Relaxed structures: WMoSe4

In strained WMoSe4, one Mo atom in 4 was replaced by V, Sb or Bi. All runs used one cell of 24 atoms, in which the atoms and the lattice normal to the strained plane relaxed.

WMoSe4 (P-6m2), under +2.4% of biaxial strain in the (0001) plane, relaxed in PBE+D3(BJ) (VASP):
{"group": "P-6m2", "cell": {"a": 3.358, "c": 12.647}, "sites": [["Mo", "1d", "1/3", "2/3", 0.5], ["Se", "2h", "1/3", "2/3", 0.1311], ["Se", "2i", "2/3", "1/3", 0.3697], ["W", "1e", "2/3", "1/3", 0]]}

V substituting for Mo in WMoSe4 (P-6m2), under +2.4% of biaxial strain in the (0001) plane, 1 in 4, relaxed in PBE+D3(BJ) (VASP):
{"group": "P-6m2", "cell": {"a": 6.716, "c": 12.514}, "sites": [["Mo", "3k", 0.0005, 0.5003, 0.5], ["Se", "2g", 0, 0, 0.1323], ["Se", "2h", "1/3", "2/3", 0.369], ["Se", "6n", 0.3274, 0.1637, 0.3715], ["Se", "6n", 0.5001, 0.0002, 0.1324], ["V", "1b", 0, 0, 0.5], ["W", "1c", "1/3", "2/3", 0], ["W", "3j", 0.3334, 0.1667, 0]]}

Sb substituting for Mo in WMoSe4 (P-6m2), under +2.4% of biaxial strain in the (0001) plane, 1 in 4, spin-polarized, relaxed in PBE+D3(BJ) (VASP):
{"group": "P-6m2", "cell": {"a": 6.716, "c": 12.626}, "sites": [["Mo", "3k", 0.5036, 0.0072, 0.5], ["Sb", "1b", 0, 0, 0.5], ["Se", "2g", 0, 0, 0.1313], ["Se", "2h", "1/3", "2/3", 0.3726], ["Se", "6n", 0.0001, 0.5, 0.1313], ["Se", "6n", 0.3529, 0.1765, 0.3645], ["W", "1c", "1/3", "2/3", 0], ["W", "3j", 0.3334, 0.1667, 0]]}

Bi substituting for Mo in WMoSe4 (P-6m2), under +2.4% of biaxial strain in the (0001) plane, 1 in 4, relaxed in PBE+D3(BJ) (VASP):
{"group": "P-6m2", "cell": {"a": 6.716, "c": 12.687}, "sites": [["Bi", "1b", 0, 0, 0.5], ["Mo", "3k", 0.5053, 0.0106, 0.5], ["Se", "2g", 0, 0, 0.1307], ["Se", "2h", "1/3", "2/3", 0.3745], ["Se", "6n", 0.0003, 0.5002, 0.1306], ["Se", "6n", 0.3643, 0.1822, 0.3604], ["W", "1c", "1/3", "2/3", 0], ["W", "3j", 0.3336, 0.1668, 0]]}
